Crystal record: LaPtCu4 (F-43m)

LaPtCu4 was built from LaAuCu4 (F-43m) by replacing Au by Pt.

How was it computed?
We optimised the atoms and lattice with plane-wave r2SCAN, keeping the symmetry. For comparison we relaxed it with the hybrid HSE06.

Computing times, on virtual CPUs of a shared AMD EPYC server
Method | k-points | One run
r2SCAN | 9×9×9 | 38 s on 1 CPU
r2SCAN+SOC | 9×9×9 | 98 s on 1 CPU
HSE06 | 7×7×7 | 87 s on 4 CPUs
One run is the wall time to compute the 6-atom cell from scratch, at fixed geometry with those k-points, plus any analysis of its bands, orbitals and charges, which differs between methods.

The plasma energy is the unscreened one, from the bands' slopes on the Fermi surface, which was sampled on a fine grid of its own, and not on the k-mesh. It is not the plasmon's energy, which is shifted by transitions between bands. Among metals that have been measured, Drude fits to optical data mostly come within 10% of such values for simple and noble metals. They are up to about 40% lower for transition metals and their compounds, and lower still for strongly correlated ones. Spin-orbit coupling can matter with Pt: in tests on metals with 5d elements, it lowered the plasma energy by 5% typically and 17% at most. The resistivity is only the part that phonons cause in a perfect, ordered crystal, by the Boltzmann equation with harmonic phonons and no thermal expansion. In tests, half of 74 compounds measured 1.1 to 2 times r2SCAN's value, or 1.2 to 2.1 times PBEsol's, in part from their defects. A quarter measured more, carbides often several times as much, and a few about a third less than was computed. Spin-orbit coupling is left out, and can matter with Pt: in tests with Ta, W, Re, Ir and Pt, leaving it out put the resistivity 4 to 36% low. HSE06 tends to make a metal's bands too wide and its moments too large, so a GGA is often nearer to measurement.

Where are the atoms?
The crystal is cubic (F-43m). Its primitive cell in POSCAR format:
LaPtCu4
1.0
0 3.5806 3.5806
3.5806 0 3.5806
3.5806 3.5806 0
Cu La Pt
4 1 1
Direct
0.3767 0.87 0.3767
0.3767 0.3767 0.87
0.3767 0.3767 0.3767
0.87 0.3767 0.3767
0 0 0
0.75 0.75 0.75

What is known of its stability?
At 0 K, r2SCAN finds no imaginary vibration in a supercell of 48 atoms.

What does the calculation predict?
Property | Method and value
Formation energy (eV/atom) | r2SCAN gives −0.315, HSE06 gives −0.361
Volume per atom (Å³) | r2SCAN gives 15.30, HSE06 gives 15.67
Resistivity from phonons at 300 K (mean over directions), in μΩ cm | r2SCAN gives 33.7
Drude plasma energy (mean over directions), in eV | r2SCAN gives 4.20

It has no band gap in r2SCAN. It has none in HSE06 either.